Relaxed structures: NiAl

The amount of Ga in NiAl was varied, by putting it in place of one Al atom in cells of 64, 32 and 16 atoms. In each cell the atoms and the lattice relaxed.

Ga substituting for Al in NiAl (Pm-3m), 3.12% Ga, relaxed in r2SCAN (our DFT code):
{"group": "Im-3m", "cell": {"a": 11.454}, "sites": [["Al", "6b", 0, 0, 0.5], ["Al", "8c", 0.25, 0.25, 0.25], ["Al", "12d", 0, 0.25, 0.5], ["Al", "12e", 0, 0, 0.2509], ["Al", "24h", 0, 0.2501, 0.2501], ["Ga", "2a", 0, 0, 0], ["Ni", "16f", 0.125, 0.125, 0.125], ["Ni", "48k", 0.125, 0.125, 0.375]]}

Ga substituting for Al in NiAl (Pm-3m), 3.12% Ga, relaxed in PBEsol (our DFT code):
{"group": "Im-3m", "cell": {"a": 11.45}, "sites": [["Al", "6b", 0, 0, 0.5], ["Al", "8c", 0.25, 0.25, 0.25], ["Al", "12d", 0, 0.25, 0.5], ["Al", "12e", 0, 0, 0.2508], ["Al", "24h", 0, 0.2501, 0.2501], ["Ga", "2a", 0, 0, 0], ["Ni", "16f", 0.125, 0.125, 0.125], ["Ni", "48k", 0.125, 0.125, 0.375]]}

Ga substituting for Al in NiAl (Pm-3m), 6.25% Ga, relaxed in r2SCAN (our DFT code):
{"group": "Fm-3m", "cell": {"a": 11.457}, "sites": [["Al", "4a", 0, 0, 0], ["Al", "8c", 0.25, 0.25, 0.25], ["Al", "24d", 0, 0.25, 0.25], ["Al", "24e", 0, 0, 0.2493], ["Ga", "4b", 0, 0, 0.5], ["Ni", "32f", 0.125, 0.125, 0.125], ["Ni", "32f", 0.1251, 0.1251, 0.3749]]}

Ga substituting for Al in NiAl (Pm-3m), 6.25% Ga, relaxed in PBEsol (our DFT code):
{"group": "Fm-3m", "cell": {"a": 11.452}, "sites": [["Al", "4a", 0, 0, 0], ["Al", "8c", 0.25, 0.25, 0.25], ["Al", "24d", 0, 0.25, 0.25], ["Al", "24e", 0, 0, 0.2493], ["Ga", "4b", 0, 0, 0.5], ["Ni", "32f", 0.125, 0.125, 0.125], ["Ni", "32f", 0.1251, 0.1251, 0.3749]]}

Ga substituting for Al in NiAl (Pm-3m), 12.5% Ga, relaxed in r2SCAN (our DFT code):
{"group": "Pm-3m", "cell": {"a": 5.73}, "sites": [["Al", "1b", 0.5, 0.5, 0.5], ["Al", "3c", 0, 0.5, 0.5], ["Al", "3d", 0, 0, 0.5], ["Ga", "1a", 0, 0, 0], ["Ni", "8g", 0.2503, 0.2503, 0.2503]]}

Ga substituting for Al in NiAl (Pm-3m), 12.5% Ga, relaxed in PBEsol (our DFT code):
{"group": "Pm-3m", "cell": {"a": 5.727}, "sites": [["Al", "1b", 0.5, 0.5, 0.5], ["Al", "3c", 0, 0.5, 0.5], ["Al", "3d", 0, 0, 0.5], ["Ga", "1a", 0, 0, 0], ["Ni", "8g", 0.2503, 0.2503, 0.2503]]}

Ga substituting for Al in NiAl (Pm-3m), 12.5% Ga, relaxed in SCAN (VASP):
{"group": "Pm-3m", "cell": {"a": 5.709}, "sites": [["Al", "1b", 0.5, 0.5, 0.5], ["Al", "3c", 0, 0.5, 0.5], ["Al", "3d", 0, 0, 0.5], ["Ga", "1a", 0, 0, 0], ["Ni", "8g", 0.2507, 0.2507, 0.2507]]}

Ga substituting for Al in NiAl (Pm-3m), 12.5% Ga, relaxed in vdW-DF (SIESTA):
{"group": "Pm-3m", "cell": {"a": 5.881}, "sites": [["Al", "1b", 0.5, 0.5, 0.5], ["Al", "3c", 0, 0.5, 0.5], ["Al", "3d", 0, 0, 0.5], ["Ga", "1a", 0, 0, 0], ["Ni", "8g", 0.2511, 0.2511, 0.2511]]}
